Relaxed structures: CaCo4In6

Films of CaCo4In6 with (001) faces were cut to different thicknesses. Each has the bulk's composition, and bare surfaces. Indices refer to the conventional cell of the ordered crystal (I-42m). The in-plane lattice was held at the bulk's, and all atoms relaxed.

CaCo4In6 (I-42m), spin-polarized, relaxed in PBEsol:
{"group": "I-42m", "cell": {"a": 6.613, "c": 9.52}, "sites": [["Ca", "2a", 0, 0, 0], ["Co", "8i", 0.1475, 0.1475, 0.5688], ["In", "4c", 0, 0.5, 0], ["In", "8i", 0.1887, 0.1887, 0.2828]]}

The (001) surface of CaCo4In6 (I-42m), 4.8 Å film, spin-polarized, relaxed in r2SCAN:
11
Lattice="6.7607 0 0 0 6.7607 0 0 0 17.1302" pbc="T T F"
In 1.46 1.46 6.636
In 5.301 5.301 6.636
Co 5.878 0.883 7.822
Co 0.883 5.878 7.822
In 3.38 0 8.565
In 0 3.38 8.565
Ca 3.38 3.38 8.565
Co 0.883 0.883 9.308
Co 5.878 5.878 9.308
In 5.301 1.46 10.494
In 1.46 5.301 10.494

The (001) surface of CaCo4In6 (I-42m), 4.8 Å film, spin-polarized, relaxed in PBEsol:
11
Lattice="6.6123 0 0 0 6.6123 0 0 0 17.1302" pbc="T T F"
In 1.383 1.383 6.574
In 5.23 5.23 6.574
Co 5.722 0.89 7.847
Co 0.89 5.722 7.847
In 3.306 0 8.565
In 0 3.306 8.565
Ca 3.306 3.306 8.565
Co 0.89 0.89 9.283
Co 5.722 5.722 9.283
In 5.23 1.383 10.556
In 1.383 5.23 10.556

The (001) surface of CaCo4In6 (I-42m), 9.5 Å film, spin-polarized, relaxed in r2SCAN:
22
Lattice="6.7607 0 0 0 6.7607 0 0 0 21.8821" pbc="T T F"
In 1.292 1.292 6.363
In 5.468 5.468 6.363
Co 5.837 0.924 8.008
Co 0.924 5.837 8.008
Ca 3.38 3.38 8.263
In 3.38 0 8.376
In 0 3.38 8.376
Co 1.074 1.074 9.164
Co 5.686 5.686 9.164
In 5.544 1.217 10.655
In 1.217 5.544 10.655
In 2.164 2.164 11.227
In 4.597 4.597 11.227
Co 4.455 2.306 12.718
Co 2.306 4.455 12.718
In 3.38 0 13.506
In 0 3.38 13.506
Ca 0 0 13.619
Co 2.457 2.457 13.874
Co 4.304 4.304 13.874
In 4.673 2.088 15.519
In 2.088 4.673 15.519

The (001) surface of CaCo4In6 (I-42m), 9.5 Å film, spin-polarized, relaxed in PBEsol:
22
Lattice="6.6123 0 0 0 6.6123 0 0 0 21.8821" pbc="T T F"
In 1.276 1.276 6.505
In 5.336 5.336 6.505
Co 5.666 0.946 7.925
Co 0.946 5.666 7.925
Ca 3.306 3.306 8.309
In 3.306 0 8.482
In 0 3.306 8.482
Co 0.926 0.926 9.275
Co 5.686 5.686 9.275
In 5.361 1.251 10.675
In 1.251 5.361 10.675
In 2.055 2.055 11.207
In 4.557 4.557 11.207
Co 4.232 2.38 12.607
Co 2.38 4.232 12.607
In 3.306 0 13.4
In 0 3.306 13.4
Ca 0 0 13.574
Co 2.36 2.36 13.958
Co 4.252 4.252 13.958
In 4.582 2.03 15.377
In 2.03 4.582 15.377

The (001) surface of CaCo4In6 (I-42m), 14.3 Å film, spin-polarized, relaxed in r2SCAN:
33
Lattice="6.7607 0 0 0 6.7607 0 0 0 26.634" pbc="T T F"
In 1.337 1.337 6.335
In 5.424 5.424 6.335
Co 5.842 0.919 7.814
Co 0.919 5.842 7.814
Ca 3.38 3.38 8.083
In 3.38 0 8.459
In 0 3.38 8.459
Co 0.941 0.941 9.226
Co 5.82 5.82 9.226
In 5.398 1.362 10.644
In 1.362 5.398 10.644
In 2.182 2.182 11.142
In 4.578 4.578 11.142
Co 4.392 2.369 12.764
Co 2.369 4.392 12.764
Ca 0 0 13.317
In 3.38 0 13.317
In 0 3.38 13.317
Co 2.369 2.369 13.87
Co 4.392 4.392 13.87
In 4.578 2.182 15.492
In 2.182 4.578 15.492
In 1.362 1.362 15.99
In 5.398 5.398 15.99
Co 5.82 0.941 17.408
Co 0.941 5.82 17.408
In 3.38 0 18.175
In 0 3.38 18.175
Ca 3.38 3.38 18.551
Co 0.919 0.919 18.82
Co 5.842 5.842 18.82
In 5.424 1.337 20.299
In 1.337 5.424 20.299

The (001) surface of CaCo4In6 (I-42m), 14.3 Å film, spin-polarized, relaxed in PBEsol:
33
Lattice="6.6123 0 0 0 6.6123 0 0 0 26.634" pbc="T T F"
In 1.278 1.278 6.507
In 5.334 5.334 6.507
Co 5.682 0.931 7.934
Co 0.931 5.682 7.934
Ca 3.306 3.306 8.279
In 3.306 0 8.484
In 0 3.306 8.484
Co 0.935 0.935 9.299
Co 5.677 5.677 9.299
In 5.332 1.281 10.644
In 1.281 5.332 10.644
In 2.09 2.09 11.229
In 4.522 4.522 11.229
Co 4.284 2.329 12.674
Co 2.329 4.284 12.674
Ca 0 0 13.317
In 3.306 0 13.317
In 0 3.306 13.317
Co 2.329 2.329 13.96
Co 4.284 4.284 13.96
In 4.522 2.09 15.405
In 2.09 4.522 15.405
In 1.281 1.281 15.99
In 5.332 5.332 15.99
Co 5.677 0.935 17.335
Co 0.935 5.677 17.335
In 3.306 0 18.15
In 0 3.306 18.15
Ca 3.306 3.306 18.355
Co 0.931 0.931 18.7
Co 5.682 5.682 18.7
In 5.334 1.278 20.127
In 1.278 5.334 20.127
